Na2MgCd (P63/mmc)

The starting structure is that of Na2MgPb (P6_3/mmc), with Pb replaced by Cd.

We optimised the atoms and lattice with plane-wave LDA in our DFT code, keeping the symmetry. For comparison we relaxed it with the machine-learned potential MACE-MPA-0.

Computing times, on virtual CPUs of a shared Intel Xeon (Granite Rapids) server
Method | k-points | One run
LDA (our DFT code) | 8×8×4 | 39 s on 1 CPU
r2SCAN (VASP) | 8×8×4 | not given
MACE-MPA-0 | n/a | under 1 s on 1 CPU
One run is the wall time to compute the 8-atom cell from scratch, at fixed geometry with those k-points, plus any analysis of its bands, orbitals and charges, which differs between methods.

The density of states is a broadened average over interpolated bands, and can be 20% or more from the value at the Fermi level itself. The k-mesh alone can make changes of about 3% in the density of states, so its trend here is hardly resolved.

The crystal is hexagonal, P63/mmc (No. 194), with a = 4.998 Å, c = 9.526 Å. Its sites are Na 4f (2/3, 1/3, 0.080); Mg 2b (0, 0, 1/4); Cd 2c (1/3, 2/3, 1/4).

Property | Method and value
Formation energy (eV/atom) | LDA gives 0.002, MACE-MPA-0 gives −0.016
Volume per atom (Å³) | LDA gives 25.76, MACE-MPA-0 gives 28.88
Bulk modulus (GPa) | LDA gives 22, MACE-MPA-0 gives 19
Density of states at E_F (states/eV per atom) | LDA gives 0.50
Shear modulus (GPa) | LDA gives 7, MACE-MPA-0 gives 10
Highest phonon at Γ (cm⁻¹) | LDA gives 205, MACE-MPA-0 gives 187

It has no band gap in LDA.

At 0 K, LDA finds no imaginary vibration at the zone centre.